Crystal record: Gd7Ni5In6Ge3 (P-6)

The starting structure is that of Pr7Ni5In6Ge3 (P-6), with Pr replaced by Gd.

VASP relaxed the atoms and the lattice in PBE+U, with PBE PAW potentials (Ni_pv, Ge_d, In_d, Gd), a 520 eV cutoff, Gaussian smearing of 0.1 eV, U = 6 eV on Gd f and 3×3×7 k-points along the computed cell's own vectors. The spins are collinear and spin–orbit coupling is left out, so no moment has an orbital part. An atom's moment is the part within a sphere round it, so the atoms' moments needn't add up to the cell's. In a test, a search of spin orders like the one below ended with antiparallel spins for three in four known antiferromagnets, and with parallel ones for seven in eight ferromagnets.

Computing times, on virtual CPUs of a shared server
Method | k-points | Work | Runs | Total CPU time
PBE+U (VASP) | 3×3×7 | 1 cell of 21 atoms, relaxed | 5 | 99 h
A total includes any relaxation, mostly from another method's geometry, and further runs for band edges, spin states, other properties or references, whose cells and meshes can differ.

The PBE+U formation energy is against the pure elements, each relaxed by the same method, and has no fitted corrections. In a test on known compounds, such values lay typically 0.05 eV per atom from measured enthalpies, and over 0.18 in one case of ten. It doesn't show whether the crystal is stable against other compounds.

Property | Method and value
Net spin moment of the 21-atom cell | PBE+U gives 50.43 μB
Formation energy | PBE+U gives −0.601 eV/atom
Volume | PBE+U gives 21.46 Å³ per atom

In PBE+U the state given has parallel spins, and no gap or one of under 0.1 eV. Its spins started with sizes of 1.5 μB on Ni and 7 μB on Gd. The crystal was first relaxed from a start with the spin of Gd opposed to those of the 3d metals, and two other patterns of signs were then tried at that geometry. The first state is the one given. The nearest other had antiparallel spins that don't cancel, with a net moment of 7.17 μB for this cell, and lay 1 meV per atom of Gd above it. So small a difference leaves the true order open. The relaxation kept the symmetry of the atoms and their starting spins. Any distortions of under 0.02 Å were then averaged out.

The crystal is hexagonal (P-6). Its 21-atom cell in fractional coordinates:
a, b, c = 11.286, 11.286, 4.086 Å; α, β, γ = 90°, 90°, 120°
Ni 0 0 0
Ni 0.6667 0.3333 0
Ni 0.1659 0.7461 0.5
Ni 0.5802 0.8341 0.5
Ni 0.2539 0.4198 0.5
Ge 0.4895 0.5922 0.5
Ge 0.1027 0.5105 0.5
Ge 0.4078 0.8973 0.5
In 0.8475 0.0206 0.5
In 0.173 0.1525 0.5
In 0.9794 0.827 0.5
In 0.8147 0.3065 0.5
In 0.4917 0.1853 0.5
In 0.6935 0.5083 0.5
Gd 0.3333 0.6667 0
Gd 0.7114 0.7551 0
Gd 0.0438 0.2886 0
Gd 0.2449 0.9562 0
Gd 0.9571 0.5892 0
Gd 0.6321 0.0429 0
Gd 0.4108 0.3679 0

Spin moments in μB, in the same order of atoms:
PBE+U: −0.09 −0.04 −0.13 −0.13 −0.13 −0.04 −0.04 −0.04 −0.02 −0.02 −0.02 −0.02 −0.02 −0.02 6.92 6.94 6.94 6.94 6.94 6.94 6.94